Relaxed structures: InGa3PAs3

Films of InGa3PAs3 with (010) faces were cut to different thicknesses. Each has the bulk's composition, and bare surfaces. Indices refer to the conventional cell of the ordered crystal (Cm). The in-plane lattice was held at the bulk's, and all atoms relaxed.

InGa3PAs3 (P1), relaxed in HSE06:
8
Lattice="6.7368 -2.0248 0.0053 6.7368 2.0249 0.0052 -1.2195 -0.0001 6.9168" pbc="T T T"
In 0.076 0.004 0.013
P 2.584 0 0.459
Ga 9.808 0 1.717
As 12.208 -0.003 2.247
Ga 6.105 -0.003 3.465
As 8.537 0 3.888
Ga 2.405 0 5.203
As 4.839 0.003 5.528

InGa3PAs3 (P1), relaxed in r2SCAN+D3(BJ)-ATM:
8
Lattice="6.7006 -2.0128 0.0061 6.7006 2.0127 0.0061 -1.212 0 6.8785" pbc="T T T"
In 0.077 0 0.014
P 2.578 0 0.458
Ga 9.756 0 1.711
As 12.141 0 2.24
Ga 6.072 0 3.446
As 8.489 0 3.867
Ga 2.392 0 5.173
As 4.809 0 5.492

The (010) surface of InGa3PAs3 (P1), 4.0 Å film, relaxed in HSE06:
16
Lattice="7.0197 -0.0058 0 -2.3309 13.2741 0 0 0 15.0171" pbc="T T F"
As 1.42 0.996 6.178
As 3.579 7.645 6.159
P 6.048 4.118 6.362
As 1.359 10.952 6.367
Ga 1.01 3.186 7.172
In 5.663 6.462 7.196
Ga 3.352 9.821 7.227
Ga 0.992 13.203 7.258
Ga 4.517 3.184 7.79
Ga 2.158 6.566 7.759
Ga -0.155 9.823 7.845
In 4.497 13.1 7.821
As 2.524 4.315 8.65
P 4.883 10.755 8.655
As 0.255 7.634 8.839
As 4.744 1.007 8.858

The (010) surface of InGa3PAs3 (P1), 4.0 Å film, relaxed in PBEsol:
16
Lattice="6.9893 -0.0056 0 -2.3205 13.2161 0 0 0 15.0171" pbc="T T F"
As 3.564 7.618 6.149
As 1.419 0.994 6.169
P 6.027 4.098 6.35
As 1.357 10.909 6.362
Ga 1.006 3.168 7.182
In 5.631 6.43 7.212
Ga 3.336 9.777 7.24
Ga 0.984 13.146 7.272
Ga 2.144 6.538 7.745
Ga 4.496 3.169 7.777
Ga -0.155 9.776 7.835
In 4.47 13.038 7.805
As 2.517 4.301 8.655
P 4.867 10.706 8.667
As 0.258 7.602 8.848
As 4.724 1.01 8.868

The (010) surface of InGa3PAs3 (P1), 4.0 Å film, relaxed in r2SCAN:
16
Lattice="7.0156 0.0013 0 -2.3161 13.2449 0 0 0 15.0171" pbc="T T F"
As 1.427 0.996 6.181
As 3.579 7.638 6.165
P 6.052 4.109 6.368
As 1.369 10.933 6.386
Ga 1.015 3.177 7.17
In 5.662 6.455 7.202
Ga 3.359 9.805 7.232
Ga 1.003 13.179 7.264
Ga 4.517 3.183 7.785
Ga 2.161 6.557 7.753
Ga -0.143 9.8 7.847
In 4.504 13.078 7.815
As 2.528 4.311 8.631
P 4.893 10.731 8.649
As 0.268 7.619 8.836
As 4.737 1.016 8.852

The (010) surface of InGa3PAs3 (P1), 4.0 Å film, relaxed in r2SCAN+D3(BJ)-ATM:
16
Lattice="6.9839 0.0001 0 -2.3079 13.2036 0 0 0 15.0171" pbc="T T F"
As 1.42 0.993 6.171
As 3.561 7.613 6.157
P 6.02 4.094 6.357
As 1.359 10.898 6.378
Ga 1.011 3.168 7.166
In 5.638 6.435 7.201
Ga 3.343 9.774 7.23
Ga 0.998 13.139 7.262
Ga 4.497 3.172 7.787
Ga 2.152 6.537 7.755
In 4.484 13.036 7.816
Ga -0.143 9.769 7.851
As 2.513 4.296 8.639
P 4.866 10.696 8.66
As 0.266 7.594 8.846
As 4.715 1.012 8.86

The (010) surface of InGa3PAs3 (P1), 6.0 Å film, relaxed in HSE06:
24
Lattice="7.0197 -0.0058 0 -2.3309 13.2741 0 0 0 17.0314" pbc="T T F"
As 1.228 0.883 6.146
As 3.366 7.511 6.24
As 1.164 10.812 6.31
P 5.895 3.981 6.38
In 5.694 6.463 6.756
Ga 0.996 13.181 6.849
Ga 1.014 3.191 6.89
Ga 3.33 9.848 6.917
In 0.211 0.079 8.516
As 4.755 0.975 8.516
Ga 4.913 3.453 8.516
As 2.531 4.292 8.516
Ga 2.544 6.81 8.516
As 0.226 7.643 8.516
Ga 0.168 10.122 8.516
P 4.843 10.768 8.516
Ga 1.014 3.191 10.142
Ga 3.33 9.848 10.114
Ga 0.996 13.181 10.183
In 5.694 6.463 10.275
P 5.895 3.981 10.651
As 1.164 10.812 10.721
As 3.366 7.511 10.791
As 1.228 0.883 10.886

The (010) surface of InGa3PAs3 (P1), 6.0 Å film, relaxed in PBEsol:
24
Lattice="6.9893 -0.0056 0 -2.3205 13.2161 0 0 0 17.0314" pbc="T T F"
As 1.219 0.878 6.143
As 3.336 7.477 6.238
As 1.154 10.759 6.308
P 5.862 3.947 6.375
In 5.66 6.428 6.774
Ga 1.007 3.175 6.909
Ga 3.313 9.805 6.937
Ga 0.988 13.119 6.866
In 0.229 0.089 8.516
As 4.741 0.979 8.516
Ga 4.908 3.452 8.515
As 2.531 4.282 8.515
Ga 2.549 6.794 8.516
As 0.232 7.618 8.516
Ga 0.184 10.091 8.516
P 4.834 10.724 8.516
Ga 1.007 3.175 10.122
Ga 3.313 9.804 10.095
Ga 0.988 13.119 10.166
In 5.66 6.427 10.257
P 5.862 3.947 10.656
As 1.154 10.759 10.723
As 3.336 7.477 10.793
As 1.219 0.878 10.889

The (010) surface of InGa3PAs3 (P1), 6.0 Å film, relaxed in r2SCAN:
24
Lattice="7.0156 0.0013 0 -2.3161 13.2449 0 0 0 17.0314" pbc="T T F"
As 1.237 0.886 6.147
As 3.365 7.503 6.245
As 1.176 10.794 6.317
P 5.896 3.969 6.384
In 5.696 6.456 6.755
Ga 1.016 3.184 6.894
Ga 3.335 9.832 6.922
Ga 1.01 13.155 6.853
In 0.214 0.082 8.516
As 4.749 0.978 8.516
Ga 4.911 3.451 8.516
As 2.532 4.286 8.516
Ga 2.55 6.8 8.516
As 0.237 7.63 8.516
Ga 0.179 10.101 8.516
P 4.851 10.746 8.516
Ga 1.016 3.184 10.137
Ga 3.335 9.832 10.11
Ga 1.01 13.155 10.178
In 5.696 6.456 10.276
P 5.896 3.969 10.647
As 1.176 10.794 10.715
As 3.365 7.503 10.787
As 1.237 0.886 10.884

The (010) surface of InGa3PAs3 (P1), 6.0 Å film, relaxed in r2SCAN+D3(BJ)-ATM:
24
Lattice="6.9839 0.0001 0 -2.3079 13.2036 0 0 0 17.0314" pbc="T T F"
As 1.228 0.881 6.145
As 3.344 7.476 6.243
As 1.166 10.758 6.316
P 5.863 3.953 6.383
In 5.672 6.436 6.754
Ga 1.012 3.174 6.893
Ga 3.32 9.801 6.921
Ga 1.006 13.114 6.852
In 0.218 0.083 8.516
As 4.728 0.976 8.516
Ga 4.889 3.442 8.516
As 2.519 4.273 8.516
Ga 2.541 6.779 8.516
As 0.235 7.607 8.516
Ga 0.18 10.072 8.516
P 4.828 10.711 8.516
Ga 1.012 3.174 10.138
Ga 3.32 9.801 10.11
Ga 1.006 13.114 10.179
In 5.672 6.436 10.277
P 5.863 3.953 10.649
As 1.166 10.758 10.716
As 3.344 7.476 10.788
As 1.228 0.881 10.886

The (010) surface of InGa3PAs3 (P1), 8.1 Å film, relaxed in HSE06:
32
Lattice="7.0197 -0.0058 0 -2.3309 13.2741 0 0 0 19.0458" pbc="T T F"
As 1.258 0.896 6.069
As 3.362 7.519 6.169
As 1.181 10.82 6.333
P 5.868 3.967 6.413
In 5.624 6.435 6.869
Ga 0.969 3.145 6.967
Ga 3.297 9.799 7.025
Ga 0.949 13.169 6.963
In 0.122 0.022 8.301
Ga 2.448 6.732 8.329
Ga 0.099 10.072 8.429
Ga 4.819 3.394 8.457
As 2.46 4.252 8.541
As 4.701 0.93 8.623
As 0.176 7.606 8.558
P 4.806 10.74 8.561
As 3.536 7.568 10.423
As 1.341 0.968 10.487
P 5.972 4.104 10.484
As 1.294 10.889 10.505
Ga 1.264 3.435 10.616
Ga 3.653 10.032 10.589
Ga 3.614 0.094 10.717
In -1.044 6.659 10.745
Ga 4.462 3.162 12.018
Ga 2.115 6.532 12.085
Ga -0.197 9.782 12.079
In 4.458 13.071 12.176
P 4.704 10.604 12.632
As 2.346 4.184 12.711
As 4.527 0.881 12.879
As 0.093 7.533 12.978

The (010) surface of InGa3PAs3 (P1), 8.1 Å film, relaxed in PBEsol:
32
Lattice="6.9893 -0.0056 0 -2.3205 13.2161 0 0 0 19.0458" pbc="T T F"
As 1.249 0.89 6.061
As 3.339 7.488 6.167
As 1.172 10.771 6.338
P 5.837 3.936 6.418
In 5.587 6.399 6.904
Ga 0.961 3.121 6.989
Ga 3.28 9.752 7.046
Ga 0.936 13.111 6.985
In 0.126 0.023 8.297
Ga 2.446 6.707 8.326
Ga 0.107 10.038 8.439
Ga 4.805 3.387 8.47
As 2.455 4.24 8.544
As 4.681 0.931 8.634
As 0.181 7.579 8.573
P 4.794 10.691 8.562
As 3.52 7.539 10.412
As 1.341 0.97 10.472
P 5.955 4.084 10.483
As 1.295 10.848 10.502
Ga 1.267 3.429 10.606
Ga 3.644 9.995 10.576
Ga 3.606 0.099 10.719
In -1.034 6.632 10.749
Ga 4.44 3.143 11.998
Ga 2.096 6.504 12.062
Ga -0.199 9.73 12.058
In 4.427 13.007 12.142
P 4.677 10.544 12.628
As 2.332 4.164 12.707
As 4.5 0.879 12.879
As 0.089 7.499 12.983

The (010) surface of InGa3PAs3 (P1), 8.1 Å film, relaxed in r2SCAN:
32
Lattice="7.0156 0.0013 0 -2.3161 13.2449 0 0 0 19.0458" pbc="T T F"
As 1.267 0.895 6.069
As 3.36 7.512 6.18
As 1.191 10.804 6.347
P 5.871 3.954 6.422
In 5.622 6.426 6.875
Ga 0.973 3.135 6.971
Ga 3.305 9.784 7.029
Ga 0.964 13.147 6.965
In 0.124 0.021 8.299
Ga 2.455 6.724 8.336
Ga 0.11 10.054 8.439
Ga 4.817 3.393 8.463
As 2.461 4.249 8.535
As 4.697 0.934 8.62
As 0.185 7.593 8.561
P 4.813 10.714 8.557
As 3.539 7.557 10.425
As 1.343 0.969 10.485
P 5.973 4.093 10.487
As 1.303 10.871 10.511
Ga 1.269 3.43 10.607
Ga 3.659 10.016 10.583
Ga 3.613 0.101 10.71
In -1.034 6.644 10.746
Ga 4.461 3.16 12.014
Ga 2.122 6.525 12.081
Ga -0.184 9.759 12.077
In 4.464 13.047 12.17
P 4.714 10.575 12.624
As 2.348 4.183 12.699
As 4.518 0.887 12.867
As 0.109 7.52 12.975

The (010) surface of InGa3PAs3 (P1), 8.1 Å film, relaxed in r2SCAN+D3(BJ)-ATM:
32
Lattice="6.9839 0.0001 0 -2.3079 13.2036 0 0 0 19.0458" pbc="T T F"
As 1.259 0.895 6.066
As 3.34 7.484 6.177
As 1.18 10.767 6.348
P 5.837 3.937 6.423
In 5.599 6.405 6.879
Ga 0.969 3.128 6.97
Ga 3.288 9.751 7.032
Ga 0.958 13.105 6.969
In 0.126 0.023 8.297
Ga 2.444 6.701 8.336
Ga 0.11 10.022 8.441
Ga 4.795 3.382 8.465
As 2.451 4.236 8.539
As 4.676 0.931 8.625
As 0.184 7.57 8.567
P 4.791 10.681 8.563
As 3.522 7.533 10.421
As 1.338 0.968 10.478
P 5.945 4.079 10.483
As 1.297 10.837 10.507
Ga 1.264 3.42 10.604
Ga 3.641 9.984 10.581
Ga 3.598 0.099 10.71
In -1.028 6.625 10.749
Ga 4.442 3.15 12.014
Ga 2.113 6.504 12.078
Ga -0.185 9.729 12.076
In 4.445 13.006 12.166
P 4.684 10.538 12.623
As 2.334 4.166 12.696
As 4.494 0.883 12.869
As 0.106 7.497 12.98
